Computed properties of Li2HSCl (Imma)

Li2HSCl was built from Li2HOI (Pnma) by replacing I by Cl, then replacing O by S.

How was it computed?
Structure relaxed by PBEsol in the program VASP.

Computing times, on virtual CPUs of a shared server
Method | k-points | One run
PBEsol (VASP) | 2×3×3 | 3.3 min on 1 CPU
One run is the wall time to compute the 20-atom cell from scratch, at fixed geometry with those k-points, plus any analysis of its bands, orbitals and charges, which differs between methods.

An atom moved by 1.1 Å as the cell relaxed, so its bonds may not be those that it was built with. The formation energy's elemental references include the S8 molecule.

Where are the atoms?
The crystal is orthorhombic, Imma (No. 74), with a = 6.223 Å, b = 10.754 Å, c = 5.542 Å. Its sites are H 4e (0, 1/4, 0.680); Li 8g (1/4, 0.1055, 1/4); S 4e (0, 1/4, 0.436); Cl 4a (0, 0, 0). Li has 2 Cl at 2.37 and 2 S at 2.43 Å.

What does the calculation predict?
Property | PBEsol
Band gap (eV) | 3.71
Formation energy (eV/atom) | −1.178
Volume per atom (Å³) | 18.54
Mean static permittivity | 5.0
Bulk modulus (GPa) | 14
Harmonic-mean electron mass (m_e) | 0.590
Harmonic-mean hole mass (m_e) | 1.33
Mean electronic permittivity | 2.74
Shear modulus (GPa) | 4
Debye temperature from elasticity (K) | 220

In PBEsol the valence edge is mainly S p; the conduction edge is mainly H s and S p.

What is known of its stability?
At 0 K, PBEsol finds no imaginary vibration at the zone centre.